Relaxed structures: TaFeGa5

In TaFeGa5, a fraction x of the Ta atoms was replaced by Hf. Every composition used one cell of 14 atoms with 2 of these sites, and the atoms and the lattice relaxed.

TaFeGa5 (P4/mmm), relaxed in PBEsol (GPAW):
{"group": "P4/mmm", "cell": {"a": 4.046, "c": 6.512}, "sites": [["Fe", "1b", 0, 0, 0.5], ["Ga", "1c", 0.5, 0.5, 0], ["Ga", "4i", 0, 0.5, 0.3005], ["Ta", "1a", 0, 0, 0]]}

HfTaFe2Ga10 (I4/mmm), relaxed in PBEsol (GPAW):
{"group": "I4/mmm", "cell": {"a": 5.747, "c": 13.119}, "sites": [["Fe", "4e", 0, 0, 0.2483], ["Ga", "4c", 0, 0.5, 0], ["Ga", "16m", 0.2477, 0.2477, 0.3485], ["Hf", "2a", 0, 0, 0], ["Ta", "2b", 0, 0, 0.5]]}

HfFeGa5 (P4/mmm), relaxed in PBEsol (GPAW):
{"group": "P4/mmm", "cell": {"a": 4.072, "c": 6.641}, "sites": [["Fe", "1b", 0, 0, 0.5], ["Ga", "1c", 0.5, 0.5, 0], ["Ga", "4i", 0, 0.5, 0.3056], ["Hf", "1a", 0, 0, 0]]}
